Relaxed structures: Na2YTlBr6

In Na2YTlBr6, one Tl atom in 4 was replaced by Co, In or Pb. All runs used one cell of 40 atoms, in which the atoms and the lattice relaxed.

Na2YTlBr6 (R3), relaxed in HSE06 (our DFT code):
{"group": "R3", "cell": {"a": 7.571, "c": 20.772}, "sites": [["Br", "9b", 0.0216, 0.347, 0.9181], ["Br", "9b", 0.0704, 0.7101, 0.0747], ["Na", "3a", 0, 0, 0.0003], ["Na", "3a", 0, 0, 0.5148], ["Tl", "3a", 0, 0, 0.8042], ["Y", "3a", 0, 0, 0.3218]]}

Na2YTlBr6 (R3), relaxed in r2SCAN+rVV10 (our DFT code):
{"group": "R3", "cell": {"a": 7.423, "c": 20.285}, "sites": [["Br", "9b", 0.0158, 0.3429, 0.9169], ["Br", "9b", 0.0733, 0.7229, 0.0775], ["Na", "3a", 0, 0, 0.5144], ["Na", "3a", 0, 0, 0.9971], ["Tl", "3a", 0, 0, 0.8019], ["Y", "3a", 0, 0, 0.3227]]}

Na2YTlBr6 (R3), relaxed in PBE0 (VASP):
{"group": "R3", "cell": {"a": 7.548, "c": 20.631}, "sites": [["Br", "9b", 0.0214, 0.3464, 0.9177], ["Br", "9b", 0.0692, 0.7091, 0.0748], ["Na", "3a", 0, 0, 0.0003], ["Na", "3a", 0, 0, 0.5149], ["Tl", "3a", 0, 0, 0.805], ["Y", "3a", 0, 0, 0.3217]]}

In substituting for Tl in Na2YTlBr6 (R3), 1 in 4, relaxed in HSE06 (our DFT code):
{"group": "R3", "cell": {"a": 15.136, "c": 20.766}, "sites": [["Br", "9b", 0.0109, 0.3374, 0.0816], ["Br", "9b", 0.011, 0.8372, 0.0819], ["Br", "9b", 0.0349, 0.6796, 0.9253], ["Br", "9b", 0.0357, 0.1808, 0.9253], ["Br", "9b", 0.1471, 0.4668, 0.9254], ["Br", "9b", 0.1533, 0.0217, 0.592], ["Br", "9b", 0.1598, 0.1561, 0.7485], ["Br", "9b", 0.1625, 0.673, 0.0821], ["In", "3a", 0, 0, 0.1959], ["Na", "3a", 0, 0, 0], ["Na", "3a", 0, 0, 0.4853], ["Na", "9b", 0.0001, 0.4998, 0.9996], ["Na", "9b", 0.1669, 0.833, 0.8184], ["Tl", "9b", 0.1667, 0.8332, 0.5293], ["Y", "3a", 0, 0, 0.6782], ["Y", "9b", 0.1665, 0.8327, 0.0116]]}

In substituting for Tl in Na2YTlBr6 (R3), 1 in 4, relaxed in PBEsol (our DFT code):
{"group": "R3", "cell": {"a": 14.904, "c": 20.332}, "sites": [["Br", "9b", 0.0114, 0.3393, 0.0832], ["Br", "9b", 0.0119, 0.8395, 0.0837], ["Br", "9b", 0.0329, 0.6788, 0.9242], ["Br", "9b", 0.0338, 0.18, 0.9242], ["Br", "9b", 0.1487, 0.4691, 0.9244], ["Br", "9b", 0.1541, 0.0206, 0.5909], ["Br", "9b", 0.1605, 0.6716, 0.0837], ["Br", "9b", 0.1613, 0.1556, 0.75], ["In", "3a", 0, 0, 0.1934], ["Na", "3a", 0, 0, 0.0004], ["Na", "3a", 0, 0, 0.4852], ["Na", "9b", 0.0002, 0.4998, 0.0001], ["Na", "9b", 0.1669, 0.833, 0.8185], ["Tl", "9b", 0.1668, 0.3336, 0.5275], ["Y", "3a", 0, 0, 0.6781], ["Y", "9b", 0.1666, 0.8327, 0.0114]]}

In substituting for Tl in Na2YTlBr6 (R3), 1 in 4, relaxed in r2SCAN (our DFT code):
{"group": "R3", "cell": {"a": 14.998, "c": 20.572}, "sites": [["Br", "9b", 0.0092, 0.8364, 0.0825], ["Br", "9b", 0.0094, 0.3369, 0.0824], ["Br", "9b", 0.0352, 0.677, 0.9239], ["Br", "9b", 0.036, 0.1782, 0.924], ["Br", "9b", 0.1445, 0.4667, 0.9241], ["Br", "9b", 0.1558, 0.0243, 0.5906], ["Br", "9b", 0.161, 0.1577, 0.7491], ["Br", "9b", 0.163, 0.6718, 0.0827], ["In", "3a", 0, 0, 0.1965], ["Na", "3a", 0, 0, 0.0017], ["Na", "3a", 0, 0, 0.4858], ["Na", "9b", 0, 0.4997, 0.0012], ["Na", "9b", 0.1669, 0.3338, 0.819], ["Tl", "9b", 0.1667, 0.833, 0.5296], ["Y", "3a", 0, 0, 0.6777], ["Y", "9b", 0.1664, 0.8326, 0.0111]]}

In substituting for Tl in Na2YTlBr6 (R3), 1 in 4, relaxed in r2SCAN+rVV10 (our DFT code):
{"group": "R3", "cell": {"a": 14.843, "c": 20.281}, "sites": [["Br", "9b", 0.0079, 0.8361, 0.083], ["Br", "9b", 0.0082, 0.3365, 0.083], ["Br", "9b", 0.0364, 0.6747, 0.9224], ["Br", "9b", 0.0372, 0.1758, 0.9225], ["Br", "9b", 0.1409, 0.4655, 0.9226], ["Br", "9b", 0.1581, 0.0277, 0.5891], ["Br", "9b", 0.1618, 0.1589, 0.7496], ["Br", "9b", 0.1632, 0.6709, 0.0833], ["In", "3a", 0, 0, 0.198], ["Na", "3a", 0, 0, 0.0033], ["Na", "3a", 0, 0, 0.4856], ["Na", "9b", 0, 0.4997, 0.0029], ["Na", "9b", 0.1667, 0.3336, 0.8189], ["Tl", "9b", 0.1667, 0.833, 0.5314], ["Y", "3a", 0, 0, 0.6773], ["Y", "9b", 0.1664, 0.8326, 0.0107]]}

In substituting for Tl in Na2YTlBr6 (R3), 1 in 4, relaxed in PBE0 (VASP):
{"group": "R3", "cell": {"a": 15.089, "c": 20.62}, "sites": [["Br", "9b", 0.0109, 0.3377, 0.0821], ["Br", "9b", 0.0111, 0.8376, 0.0825], ["Br", "9b", 0.0343, 0.6796, 0.9252], ["Br", "9b", 0.0351, 0.1807, 0.9251], ["Br", "9b", 0.1477, 0.4674, 0.9253], ["Br", "9b", 0.1533, 0.0211, 0.5918], ["Br", "9b", 0.1602, 0.1561, 0.7489], ["Br", "9b", 0.1622, 0.6727, 0.0825], ["In", "3a", 0, 0, 0.1949], ["Na", "3a", 0, 0, 0], ["Na", "3a", 0, 0, 0.4852], ["Na", "9b", 0.0001, 0.4998, 0.9996], ["Na", "9b", 0.1669, 0.833, 0.8184], ["Tl", "9b", 0.1668, 0.8332, 0.5282], ["Y", "3a", 0, 0, 0.6783], ["Y", "9b", 0.1665, 0.8327, 0.0116]]}
